Rh3Ni2B4 (P63/mmc)

The starting structure is that of Rh5B4 (P63/mmc), with the Rh on one of its sites replaced by Ni.

VASP relaxed the atoms and the lattice in PBE, with PBE PAW potentials (B, Ni_pv, Rh_pv), a 520 eV cutoff, Gaussian smearing of 0.1 eV and 9×9×2 k-points along the computed cell's own vectors. The spins are collinear and spin–orbit coupling is left out, so no moment has an orbital part. An atom's moment is the part within a sphere round it, so the atoms' moments needn't add up to the cell's.

Computing times, on virtual CPUs of a shared server
Method | k-points | Work | Runs | Total CPU time
PBE (VASP) | 9×9×2 | 1 cell of 18 atoms, relaxed | 5 | 1.9 h
A total includes any relaxation, mostly from another method's geometry, and further runs for band edges, spin states, other properties or references, whose cells and meshes can differ.

The PBE formation energy is against the pure elements, each relaxed by the same method, and has no fitted corrections. In a test on known compounds, such values lay typically 0.05 eV per atom from measured enthalpies, and over 0.18 in one case of ten. It doesn't show whether the crystal is stable against other compounds.

Net spin moment of the 18-atom cell: PBE gives 0.00 μB
Formation energy: PBE gives −0.277 eV/atom
Volume: PBE gives 10.13 Å³ per atom

In PBE the state given has no atom with a moment of 0.1 μB or more, and no gap or one of under 0.1 eV. Its spins started with sizes of 1.5 μB on Ni. The crystal was first relaxed from a start with parallel spins, and two other patterns of signs were then tried at that geometry. Both ended with much the same moments as the first. An order that wasn't tried may lie lower. The relaxation kept the symmetry of the atoms and their starting spins. Any distortions of under 0.02 Å were then averaged out.

The crystal is hexagonal (P63/mmc). Its 18-atom cell in JSON:
{"lattice_angstrom": [[3.332, 0.0, 0.0], [-1.666, 2.8856, 0.0], [0.0, 0.0, 18.9573]], "species": ["B", "B", "B", "B", "B", "B", "B", "B", "Ni", "Ni", "Ni", "Ni", "Rh", "Rh", "Rh", "Rh", "Rh", "Rh"], "fractional": [[0.6667, 0.3333, 0.0908], [0.3333, 0.6667, 0.5908], [0.6667, 0.3333, 0.3065], [0.3333, 0.6667, 0.6935], [0.6667, 0.3333, 0.1935], [0.3333, 0.6667, 0.8065], [0.3333, 0.6667, 0.9092], [0.6667, 0.3333, 0.4092], [0.0, 0.0, 0.8503], [0.0, 0.0, 0.6497], [0.0, 0.0, 0.3503], [0.0, 0.0, 0.1497], [0.6667, 0.3333, 0.9471], [0.6667, 0.3333, 0.5529], [0.6667, 0.3333, 0.75], [0.3333, 0.6667, 0.4471], [0.3333, 0.6667, 0.0529], [0.3333, 0.6667, 0.25]]}

Spin moments in μB, in the same order of atoms:
PBE: 0.00 0.00 0.00 0.00 0.00 0.00 0.00 0.00 0.00 0.00 0.00 0.00 0.00 0.00 0.00 0.00 0.00 0.00